Relaxed structures: SrCuOS

In SrCuOS, one S atom in 8 (next to 1 Cu) was replaced by P, As or Se. All runs used one cell of 32 atoms, in which the atoms and the lattice relaxed.

As substituting for S (next to 1 Cu) in SrCuOS (Pm), 1 in 8, relaxed in LDA:
32
Lattice="4.6979 0 6.5634 -1.7356 6.5635 6.2483 -1.7356 -6.5635 6.2483" pbc="T T T"
O 1.672 0.017 2.572
Sr -0.582 -0.047 3.196
O -0.155 1.641 4.947
O -0.268 -1.598 5.063
Sr 1.061 -0.023 6.328
Sr 1.061 3.305 6.328
Sr 0.549 -3.264 6.604
S 3.03 -2.176 7.681
S 3.035 1.641 7.7
O 0.214 -0.081 8.531
O 0.214 3.363 8.531
O -0.064 -3.299 8.82
Sr -2.318 -3.235 9.444
Cu 0.948 1.641 9.353
Cu 0.846 -1.641 9.506
Cu 0.846 4.923 9.506
Cu 0.77 -4.923 9.615
Sr -1.896 0.001 9.584
Sr -1.896 3.28 9.584
S 1.683 -3.226 10.829
S 1.364 0.054 10.909
S 1.364 3.228 10.909
O -2.004 -1.683 11.311
O -2.008 1.641 11.332
Cu 2.794 1.641 12.172
Cu 2.637 -4.923 12.251
Cu 2.698 -1.389 12.31
Cu 2.698 4.67 12.31
Sr -1.186 -0.018 12.853
S 1.295 -1.105 13.929
As 1.279 1.641 13.873
S -0.052 -0.056 17.078

Se substituting for S (next to 1 Cu) in SrCuOS (Pm), 1 in 8, relaxed in LDA:
32
Lattice="4.6522 0 6.4874 -1.7571 6.6817 6.2032 -1.7571 -6.6817 6.2032" pbc="T T T"
Sr -0.492 -0.014 3.17
O -0.183 1.67 4.924
O -0.279 -1.651 5.004
Sr 0.737 -3.324 6.448
Sr 0.909 0 6.371
Sr 0.909 3.341 6.371
S 2.977 -1.778 7.604
S 2.994 1.67 7.595
O -0.013 -6.667 8.644
O -0.013 -3.355 8.644
O 0.069 -0.014 8.561
O 0.069 3.355 8.561
Sr -2.249 -3.327 9.373
Cu 0.784 -1.669 9.426
Sr -2.115 -0.015 9.445
Cu 0.796 1.67 9.405
Sr -2.115 3.356 9.445
Cu 0.784 5.01 9.426
Cu 0.725 -5.011 9.485
S 1.512 -3.332 10.762
S 1.411 0.005 10.803
S 1.411 3.336 10.803
S 1.512 6.673 10.762
O -2.037 -1.69 11.208
O -2.024 1.67 11.207
Cu 2.728 1.67 12.056
Cu 2.644 -5.011 12.181
Cu 2.647 -1.615 12.202
Cu 2.647 4.956 12.202
Sr -1.02 -0.016 12.652
S 1.22 -1.563 13.807
Se 1.262 1.67 13.757
